AgLiTcCl6 (R3)

This crystal was modelled from AgCuTcCl6 (R3; itself made from ReAg2Cl6 by substitution) by replacing Cu by Li.

How was it computed?
The geometry is from rVV10 (VASP, 520 eV cutoff) under symmetry constraints. Values from LDA (our DFT code) follow a separate relaxation.

Computing times, on virtual CPUs of a shared Intel Xeon (Granite Rapids) server
Method | k-points | One run
rVV10 (VASP) | 6×6×6 | not given
LDA (our DFT code) | 6×6×6 | 38 s on 1 CPU
r2SCAN+SOC (our DFT code) | 6×6×6 | 8.1 min on 2 CPUs
One run is the wall time to compute the 9-atom cell from scratch, at fixed geometry with those k-points, plus any analysis of its bands, orbitals and charges, which differs between methods.

An atom moved by 0.9 Å as the cell relaxed, so its bonds may not be those that it was built with. The density of states is a broadened average over interpolated bands, and can be 20% or more from the value at the Fermi level itself. The geometry comes from the rVV10 functional, which tends to make lattice constants too large, by up to about 3%.

Where are the atoms?
The crystal is trigonal (R3). Its primitive cell in extended XYZ format, in Å:
9
Lattice="3.1469 1.8169 5.7887 -3.1469 1.8169 5.7887 0 -3.6338 5.7887" pbc="T T T"
Cl -1.909 -0.281 9.841
Cl 1.198 -1.512 9.841
Cl 0.711 1.794 9.841
Cl -0.888 -1.739 7.09
Cl -1.062 1.639 7.09
Cl 1.95 0.1 7.09
Li 0 0 13.955
Tc 0 0 8.46
Ag 0 0 4.94

What does the calculation predict?
Property | rVV10 | LDA
Formation energy (eV/atom) | −1.020 | −1.030
Volume per atom (Å³) | 22.07 | 19.92
Density of states at E_F (states/eV per atom) | 1.20 | 0.98

It has no band gap in rVV10, and the states at the Fermi level are mainly Tc d and Cl p.